Relaxed structures: ZrSnSe2S2

Hydrostatic pressure was applied to ZrSnSe2S2. The atoms and the lattice relaxed at each pressure.

ZrSnSe2S2 (P-4), relaxed in rSCAN (VASP):
{"group": "P-4", "cell": {"a": 5.949, "c": 10.637}, "sites": [["S", "4h", 0.2555, 0.7361, 0.3775], ["Se", "4h", 0.2435, 0.7419, 0.8672], ["Sn", "1a", 0, 0, 0], ["Sn", "1d", 0.5, 0.5, 0.5], ["Zr", "2g", 0, 0.5, 0.2595]]}

ZrSnSe2S2 (P-4), at 1.5 GPa, relaxed in r2SCAN (VASP):
{"group": "P-4", "cell": {"a": 5.614, "c": 10.841}, "sites": [["S", "4h", 0.2397, 0.255, 0.6217], ["Se", "4h", 0.2458, 0.7193, 0.8683], ["Sn", "1a", 0, 0, 0], ["Sn", "1d", 0.5, 0.5, 0.5], ["Zr", "2g", 0, 0.5, 0.2598]]}

ZrSnSe2S2 (P-4), at 1.5 GPa, relaxed in PBEsol (GPAW):
{"group": "P-4", "cell": {"a": 5.437, "c": 10.78}, "sites": [["S", "4h", 0.2239, 0.2543, 0.623], ["Se", "4h", 0.2484, 0.7029, 0.8681], ["Sn", "1a", 0, 0, 0], ["Sn", "1d", 0.5, 0.5, 0.5], ["Zr", "2g", 0, 0.5, 0.2595]]}

ZrSnSe2S2 (P-4), at 1.5 GPa, relaxed in rSCAN (VASP):
{"group": "P-4", "cell": {"a": 5.606, "c": 10.843}, "sites": [["S", "4h", 0.2397, 0.2549, 0.6218], ["Se", "4h", 0.2456, 0.7191, 0.8682], ["Sn", "1a", 0, 0, 0], ["Sn", "1d", 0.5, 0.5, 0.5], ["Zr", "2g", 0, 0.5, 0.2597]]}

ZrSnSe2S2 (P-4), at 3 GPa, relaxed in r2SCAN (VASP):
{"group": "P-4", "cell": {"a": 5.459, "c": 10.846}, "sites": [["S", "4h", 0.2271, 0.2547, 0.6213], ["Se", "4h", 0.2478, 0.7084, 0.8689], ["Sn", "1a", 0, 0, 0], ["Sn", "1d", 0.5, 0.5, 0.5], ["Zr", "2g", 0, 0.5, 0.2602]]}

ZrSnSe2S2 (P-4), at 3 GPa, relaxed in PBEsol (GPAW):
{"group": "P-4", "cell": {"a": 5.315, "c": 10.714}, "sites": [["S", "4h", 0.2122, 0.2533, 0.6224], ["Se", "4h", 0.2506, 0.6928, 0.8687], ["Sn", "1a", 0, 0, 0], ["Sn", "1d", 0.5, 0.5, 0.5], ["Zr", "2g", 0, 0.5, 0.26]]}

ZrSnSe2S2 (P-4), at 3 GPa, relaxed in rSCAN (VASP):
{"group": "P-4", "cell": {"a": 5.451, "c": 10.849}, "sites": [["S", "4h", 0.2269, 0.2545, 0.6214], ["Se", "4h", 0.2477, 0.7081, 0.8689], ["Sn", "1a", 0, 0, 0], ["Sn", "1d", 0.5, 0.5, 0.5], ["Zr", "2g", 0, 0.5, 0.2601]]}

ZrSnSe2S2 (P-4), at 4.5 GPa, relaxed in r2SCAN (VASP):
{"group": "P-4", "cell": {"a": 5.362, "c": 10.79}, "sites": [["S", "4h", 0.2182, 0.2545, 0.621], ["Se", "4h", 0.2492, 0.7009, 0.8693], ["Sn", "1a", 0, 0, 0], ["Sn", "1d", 0.5, 0.5, 0.5], ["Zr", "2g", 0, 0.5, 0.2606]]}

ZrSnSe2S2 (P-4), at 4.5 GPa, relaxed in PBEsol (GPAW):
{"group": "P-4", "cell": {"a": 5.239, "c": 10.603}, "sites": [["S", "4h", 0.2038, 0.2527, 0.622], ["Se", "4h", 0.252, 0.6856, 0.8689], ["Sn", "1a", 0, 0, 0], ["Sn", "1d", 0.5, 0.5, 0.5], ["Zr", "2g", 0, 0.5, 0.2606]]}

ZrSnSe2S2 (P-4), at 4.5 GPa, relaxed in rSCAN (VASP):
{"group": "P-4", "cell": {"a": 5.354, "c": 10.792}, "sites": [["S", "4h", 0.2181, 0.2542, 0.6211], ["Se", "4h", 0.2491, 0.7007, 0.8693], ["Sn", "1a", 0, 0, 0], ["Sn", "1d", 0.5, 0.5, 0.5], ["Zr", "2g", 0, 0.5, 0.2606]]}

ZrSnSe2S2 (P-4), at 6 GPa, relaxed in r2SCAN (VASP):
{"group": "P-4", "cell": {"a": 5.293, "c": 10.703}, "sites": [["S", "4h", 0.2113, 0.2543, 0.6207], ["Se", "4h", 0.2501, 0.6952, 0.8695], ["Sn", "1a", 0, 0, 0], ["Sn", "1d", 0.5, 0.5, 0.5], ["Zr", "2g", 0, 0.5, 0.261]]}

ZrSnSe2S2 (P-4), at 6 GPa, relaxed in PBEsol (GPAW):
{"group": "P-4", "cell": {"a": 5.187, "c": 10.465}, "sites": [["S", "4h", 0.1969, 0.2524, 0.6218], ["Se", "4h", 0.2529, 0.6801, 0.8688], ["Sn", "1a", 0, 0, 0], ["Sn", "1d", 0.5, 0.5, 0.5], ["Zr", "2g", 0, 0.5, 0.2612]]}

ZrSnSe2S2 (P-4), at 6 GPa, relaxed in rSCAN (VASP):
{"group": "P-4", "cell": {"a": 5.285, "c": 10.711}, "sites": [["S", "4h", 0.2111, 0.254, 0.6209], ["Se", "4h", 0.2502, 0.695, 0.8695], ["Sn", "1a", 0, 0, 0], ["Sn", "1d", 0.5, 0.5, 0.5], ["Zr", "2g", 0, 0.5, 0.261]]}
